Relaxed structures: TiS2

In TiS2, every Ti atom was replaced by V, Ge or Hf. Each began in the structure of TiS2, and the atoms and the lattice relaxed within its symmetry.

TiS2 (P63mc), relaxed in vdW-DF3-opt2 (Quantum ESPRESSO):
{"group": "P6_3mc", "cell": {"a": 3.384, "c": 11.566}, "sites": [["S", "2a", 0, 0, 0.1236], ["S", "2b", "1/3", "2/3", 0.3771], ["Ti", "2b", "1/3", "2/3", 0.9999]]}

TiS2 (P63mc), relaxed in r2SCAN+D3(BJ)-ATM (our DFT code):
{"group": "P6_3mc", "cell": {"a": 3.409, "c": 11.706}, "sites": [["S", "2a", 0, 0, 0.1202], ["S", "2b", "1/3", "2/3", 0.3803], ["Ti", "2b", "1/3", "2/3", 0]]}

TiS2 (P63mc), relaxed in optB88-vdW (CP2K):
{"group": "P6_3mc", "cell": {"a": 3.405, "c": 11.653}, "sites": [["S", "2a", 0, 0, 0.1223], ["S", "2b", "1/3", "2/3", 0.3783], ["Ti", "2b", "1/3", "2/3", 0.9999]]}

VS2 (P63mc), not the ground state, relaxed in LDA (GPAW) (doubtful):
{"group": "P6_3mc", "cell": {"a": 3.098, "c": 11.39}, "sites": [["S", "2a", 0, 0, 0.1286], ["S", "2b", "1/3", "2/3", 0.3718], ["V", "2b", "1/3", "2/3", 0.0001]]}

VS2 (P63mc), not the ground state, relaxed in r2SCAN+D3(BJ)-ATM (our DFT code) (doubtful):
{"group": "P6_3mc", "cell": {"a": 3.177, "c": 11.853}, "sites": [["S", "2a", 0, 0, 0.1225], ["S", "2b", "1/3", "2/3", 0.3779], ["V", "2b", "1/3", "2/3", 0.0001]]}

VS2 (P63mc), not the ground state, relaxed in HSE06+D3(BJ) (our DFT code) (doubtful):
{"group": "P6_3mc", "cell": {"a": 3.091, "c": 11.336}, "sites": [["S", "2a", 0, 0, 0.1285], ["S", "2b", "1/3", "2/3", 0.3719], ["V", "2b", "1/3", "2/3", 0.0002]]}

GeS2 (P63mc), relaxed in r2SCAN+D3(BJ) (our DFT code):
{"group": "P6_3mc", "cell": {"a": 3.407, "c": 11.778}, "sites": [["Ge", "2b", "1/3", "2/3", 0.0001], ["S", "2a", 0, 0, 0.1172], ["S", "2b", "1/3", "2/3", 0.3831]]}

GeS2 (P63mc), relaxed in rVV10 (our DFT code):
{"group": "P6_3mc", "cell": {"a": 3.487, "c": 11.633}, "sites": [["Ge", "2b", "1/3", "2/3", 0.0001], ["S", "2a", 0, 0, 0.1215], ["S", "2b", "1/3", "2/3", 0.3789]]}

GeS2 (P63mc), relaxed in LDA (GPAW):
{"group": "P6_3mc", "cell": {"a": 3.38, "c": 11.284}, "sites": [["Ge", "2b", "1/3", "2/3", 0.0001], ["S", "2a", 0, 0, 0.1231], ["S", "2b", "1/3", "2/3", 0.3773]]}

GeS2 (P63mc), relaxed in r2SCAN+D3(BJ)-ATM (our DFT code):
{"group": "P6_3mc", "cell": {"a": 3.41, "c": 11.892}, "sites": [["Ge", "2b", "1/3", "2/3", 0.0001], ["S", "2a", 0, 0, 0.1161], ["S", "2b", "1/3", "2/3", 0.3842]]}

GeS2 (P63mc), relaxed in HSE06+D3(BJ) (our DFT code):
{"group": "P6_3mc", "cell": {"a": 3.374, "c": 11.407}, "sites": [["Ge", "2b", "1/3", "2/3", 0.0001], ["S", "2a", 0, 0, 0.1201], ["S", "2b", "1/3", "2/3", 0.3803]]}

HfS2 (P63mc), relaxed in r2SCAN+D3(BJ) (our DFT code):
{"group": "P6_3mc", "cell": {"a": 3.631, "c": 11.881}, "sites": [["Hf", "2b", "1/3", "2/3", 0.0001], ["S", "2a", 0, 0, 0.121], ["S", "2b", "1/3", "2/3", 0.3794]]}

HfS2 (P63mc), relaxed in vdW-DF3-opt2 (Quantum ESPRESSO):
{"group": "P6_3mc", "cell": {"a": 3.611, "c": 11.762}, "sites": [["Hf", "2b", "1/3", "2/3", 0.0001], ["S", "2a", 0, 0, 0.1236], ["S", "2b", "1/3", "2/3", 0.3768]]}

HfS2 (P63mc), relaxed in r2SCAN+D3(BJ)-ATM (our DFT code):
{"group": "P6_3mc", "cell": {"a": 3.635, "c": 11.966}, "sites": [["Hf", "2b", "1/3", "2/3", 0.0001], ["S", "2a", 0, 0, 0.1201], ["S", "2b", "1/3", "2/3", 0.3803]]}

HfS2 (P63mc), relaxed in HSE06+D3(BJ) (our DFT code):
{"group": "P6_3mc", "cell": {"a": 3.601, "c": 11.482}, "sites": [["Hf", "2b", "1/3", "2/3", 0.0001], ["S", "2a", 0, 0, 0.1257], ["S", "2b", "1/3", "2/3", 0.3747]]}

HfS2 (P63mc), relaxed in optB88-vdW (CP2K):
{"group": "P6_3mc", "cell": {"a": 3.621, "c": 11.666}, "sites": [["Hf", "2b", "1/3", "2/3", 0.0001], ["S", "2a", 0, 0, 0.1239], ["S", "2b", "1/3", "2/3", 0.3765]]}

GeS2 (P63mc), held on the lattice of TiS2, relaxed in r2SCAN+D3(BJ) (our DFT code):
{"group": "P6_3mc", "cell": {"a": 3.404, "c": 11.609}, "sites": [["Ge", "2b", "1/3", "2/3", 0.0001], ["S", "2a", 0, 0, 0.1188], ["S", "2b", "1/3", "2/3", 0.3815]]}

GeS2 (P63mc), held on the lattice of TiS2, relaxed in rVV10 (our DFT code):
{"group": "P6_3mc", "cell": {"a": 3.44, "c": 11.662}, "sites": [["Ge", "2b", "1/3", "2/3", 0.0001], ["S", "2a", 0, 0, 0.1219], ["S", "2b", "1/3", "2/3", 0.3785]]}

GeS2 (P63mc), held on the lattice of TiS2, relaxed in LDA (GPAW):
{"group": "P6_3mc", "cell": {"a": 3.318, "c": 11.168}, "sites": [["Ge", "2b", "1/3", "2/3", 0.0001], ["S", "2a", 0, 0, 0.1256], ["S", "2b", "1/3", "2/3", 0.3748]]}

GeS2 (P63mc), held on the lattice of TiS2, relaxed in r2SCAN+D3(BJ)-ATM (our DFT code):
{"group": "P6_3mc", "cell": {"a": 3.409, "c": 11.705}, "sites": [["Ge", "2b", "1/3", "2/3", 0.0001], ["S", "2a", 0, 0, 0.1179], ["S", "2b", "1/3", "2/3", 0.3825]]}

GeS2 (P63mc), held on the lattice of TiS2, relaxed in HSE06+D3(BJ) (our DFT code):
{"group": "P6_3mc", "cell": {"a": 3.355, "c": 11.227}, "sites": [["Ge", "2b", "1/3", "2/3", 0.0001], ["S", "2a", 0, 0, 0.1222], ["S", "2b", "1/3", "2/3", 0.3782]]}
